PbFeF4 (I4/mcm)

The starting structure is that of SrCrF4 (I4/mcm), with Cr replaced by Fe, and Sr replaced by Pb.

VASP relaxed the atoms and the lattice in PBE+U, with PBE PAW potentials (F, Fe_pv, Pb_d), a 520 eV cutoff, Gaussian smearing of 0.05 eV, U = 5.3 eV on Fe d and 5×5×5 k-points along the computed cell's own vectors. r2SCAN was run once at that geometry, with no U, from the same starting spins. The spins are collinear and spin–orbit coupling is left out, so no moment has an orbital part. An atom's moment is the part within a sphere round it, so the atoms' moments needn't add up to the cell's. In a test, such moments on V to Ni lay typically 0.2 to 0.4 μB from measured ordered moments. In a test, a search of spin orders like the one below ended with antiparallel spins for three in four known antiferromagnets, and with parallel ones for seven in eight ferromagnets.

Computing times, on virtual CPUs of a shared server
Method | k-points | Work | Runs | Total CPU time
PBE+U (VASP) | 5×5×5 | 1 cell of 12 atoms, relaxed | 5 | 2.7 h
r2SCAN (VASP) | 5×5×5 | 1 cell of 12 atoms, fixed geometry | 1 | 57 min
A total includes any relaxation, mostly from another method's geometry, and further runs for band edges, spin states, other properties or references, whose cells and meshes can differ.

A machine-learned potential finds that the relaxed structure, once disturbed, distorts and gains about 26 meV per atom or more. The PBE+U formation energy is against the pure elements, each relaxed by the same method but with no U on Fe. It includes the fitted corrections of Wang et al. (2021) that the Materials Project uses: −0.462 eV for each F and −2.256 eV for each Fe. In a test on known compounds, such values lay typically 0.05 eV per atom from measured enthalpies, and over 0.18 in one case of ten. It doesn't show whether the crystal is stable against other compounds.

The crystal is tetragonal, I4/mcm (No. 140), with a = 5.832 Å, c = 11.235 Å. These and the sites are of the conventional cell, and the computed one has 12 atoms.

Element | Site | Position | Spin moment in PBE+U (μB) | Spin moment in r2SCAN (μB)
F | 16l | 0.3236, 0.1764, 0.1233 | 0.03 | 0.05
Fe | 4d | 0, 1/2, 0 | 3.78 | 3.72
Pb | 4a | 0, 0, 1/4 | 0.01 | 0.00

Property | Method and value
Net spin moment of the 12-atom cell | PBE+U gives 8.00 μB, r2SCAN gives 8.00 μB
Formation energy | PBE+U gives −2.593 eV/atom
Volume | PBE+U gives 15.92 Å³ per atom

In PBE+U the state given has parallel spins, and a gap at the computed k-points. Its spins started with sizes of 5 μB on Fe. The crystal was first relaxed from a start with parallel spins, and two other patterns of signs were then tried at that geometry. The first state is the one given. The nearest other had antiparallel spins that cancel, and lay within 1 meV per atom of Fe of it, above or below. So small a difference leaves the true order open. The relaxation kept the symmetry of the atoms and their starting spins. Any distortions of under 0.02 Å were then averaged out.